Relaxed structures: Ge3N4

One point defect at a time was put into Ge3N4: Ge vacancy (6-fold site); Ge vacancy (4-fold site). The perfect cell has 28 atoms. Its lattice was held, and the atoms relaxed.

A neutral Ge vacancy (6-fold site) in Ge3N4 (Fd-3m), 28-atom cell, spin-polarized, relaxed in PBE (VASP):
{"group": "P2/m", "cell": {"a": 5.877, "b": 5.877, "c": 8.312, "beta": 90.0}, "sites": [["Ge", "1d", 0.5, 0, 0], ["Ge", "1f", 0, 0.5, 0.5], ["Ge", "1h", 0.5, 0.5, 0.5], ["Ge", "2m", 0.2573, 0, 0.6227], ["Ge", "2n", 0.2586, 0.5, 0.8722], ["Ge", "4o", 0.2382, 0.248, 0.2427], ["N", "2m", 0.0149, 0, 0.2573], ["N", "2m", 0.4769, 0, 0.2413], ["N", "2n", 0.0122, 0.5, 0.2567], ["N", "2n", 0.4789, 0.5, 0.2611], ["N", "4o", 0.25, 0.2668, 0.491], ["N", "4o", 0.2695, 0.2455, 0.0077]]}

A neutral Ge vacancy (4-fold site) in Ge3N4 (Fd-3m), 28-atom cell, relaxed in PBE (VASP):
{"group": "P-4m2", "cell": {"a": 5.877, "c": 8.312}, "sites": [["Ge", "1b", 0.5, 0.5, 0], ["Ge", "2g", 0, 0.5, 0.2544], ["Ge", "4j", 0, 0.2572, 0.8787], ["Ge", "4k", 0.2654, 0.5, 0.6318], ["N", "4j", 0, 0.23, 0.1231], ["N", "4j", 0, 0.3146, 0.6461], ["N", "4k", 0.2402, 0.5, 0.8748], ["N", "4k", 0.266, 0.5, 0.3839]]}
